ZrNbTi2Ge4 (P2/m)

ZrNbTi2Ge4 was derived from ZrTiGe2 (Pmm2; itself made from TiSi by substitution) by making a 2 + 2 superlattice of Zr and Nb (100) planes (on the ordered crystal's own axes).

How was it computed?
Quantum ESPRESSO relaxed the cell in PBEsol, with PseudoDojo 0.4.1 norm-conserving PBEsol pseudopotentials, cutoffs of 80 Ry for the orbitals and 320 Ry for the density, and Gaussian smearing of 0.1 eV.

Computing times, on virtual CPUs of a shared server
Method | k-points | One run
PBEsol (Quantum ESPRESSO) | 8×6×2 | 8.9 min on 16 CPUs
One run is the wall time to compute the 16-atom cell from scratch, at fixed geometry with those k-points, plus any analysis of its bands, orbitals and charges, which differs between methods.

A machine-learned potential finds that this structure, once disturbed, distorts and gains at least 112 meV per atom. The density of states is a broadened average over interpolated bands, and can be 20% or more from the value at the Fermi level itself.

Where are the atoms?
The crystal is monoclinic (P2/m). Its primitive cell in POSCAR format:
ZrNbTi2Ge4
1.0
0 -3.7529 0
-4.7957 0 -0.1609
-0.5013 0 -14.8788
Ti Ge Nb Zr
4 8 2 2
Direct
0 0.9155 0.7578
0 0.8932 0.2456
0 0.0053 0.0044
0 0.983 0.4922
0 0.4492 0.625
0 0.4492 0.125
0 0.4192 0.866
0 0.4793 0.384
0.5 0.0002 0.8784
0.5 0.8983 0.3716
0.5 0.9492 0.625
0.5 0.9492 0.125
0.5 0.4145 0.7415
0.5 0.484 0.5085
0.5 0.391 0.2573
0.5 0.5075 0.9927

What does the calculation predict?
Formation energy (eV/atom): PBEsol gives −0.501
Volume per atom (Å³): PBEsol gives 16.72
Density of states within 0.4 eV of E_F (states/eV per atom): PBEsol gives 0.52

It has no band gap in PBEsol. The machine-learned potential SevenNet-0 has no result, as it relaxes the crystal to another structure.